IrPtSi2 (Pmm2)

IrPtSi2 was built from IrNiSi2 (Pmm2; itself made from NiSi by substitution) by replacing Ni by Pt.

Structure relaxed by PBEsol in the program VASP. Relaxed separately: the machine-learned potential PET-OMat-S, r2SCAN (GPAW) and PBE (Quantum ESPRESSO).

Computing times, on virtual CPUs of a shared server
Method | k-points | One run
PBEsol (VASP) | 12×10×7 | not given
PBE (Quantum ESPRESSO) | 12×10×7 | 1.9 min on 2 CPUs
r2SCAN (GPAW) | 12×10×7 | not given
PET-OMat-S | n/a | under 1 s on 1 CPU
One run is the wall time to compute the 4-atom cell from scratch, at fixed geometry with those k-points, plus any analysis of its bands, orbitals and charges, which differs between methods.

A machine-learned potential finds that this structure, once disturbed, distorts and gains at least 17 meV per atom. The relaxed crystal lies within 0.1 Å of the higher symmetry P4mm. In a test of crystals so near a higher symmetry, about one in twenty had stopped over 1 meV per atom short of its minimum. The density of states is a broadened average over interpolated bands, and can be 20% or more from the value at the Fermi level itself. The Fermi velocity is from interpolated bands, which at times puts it 10 to 20% too low.

The crystal is orthorhombic (Pmm2). Its primitive cell in JSON:
{"lattice_angstrom": [[3.3695, 0.0, 0.0], [0.0, 3.3078, 0.0], [0.0, 0.0, 5.0239]], "species": ["Si", "Si", "Pt", "Ir"], "fractional": [[0.0, 0.0, 0.1611], [0.5, 0.5, 0.8376], [0.5, 0.5, 0.3193], [0.0, 0.0, 0.682]]}

Property | Method and value
Formation energy (eV/atom) | PBEsol gives −0.633, PET-OMat-S gives −0.570, r2SCAN gives −0.558, PBE gives −0.563
Volume per atom (Å³) | PBEsol gives 14.00, PET-OMat-S gives 14.41, r2SCAN gives 14.19, PBE gives 14.38
Density of states at E_F (states/eV per atom) | PBEsol gives 0.38, r2SCAN gives 0.33, PBE gives 0.37
Highest phonon at Γ (cm⁻¹) | PBEsol gives 385, PET-OMat-S gives 370
Mean Fermi velocity (10⁵ m/s) | PBEsol gives 5.0, r2SCAN gives 5.6, PBE gives 5.1

It has no band gap in PBEsol.

At 0 K, PBEsol finds almost no stiffness against one strain, though PBEsol in the program Quantum ESPRESSO finds no imaginary vibration at the zone centre.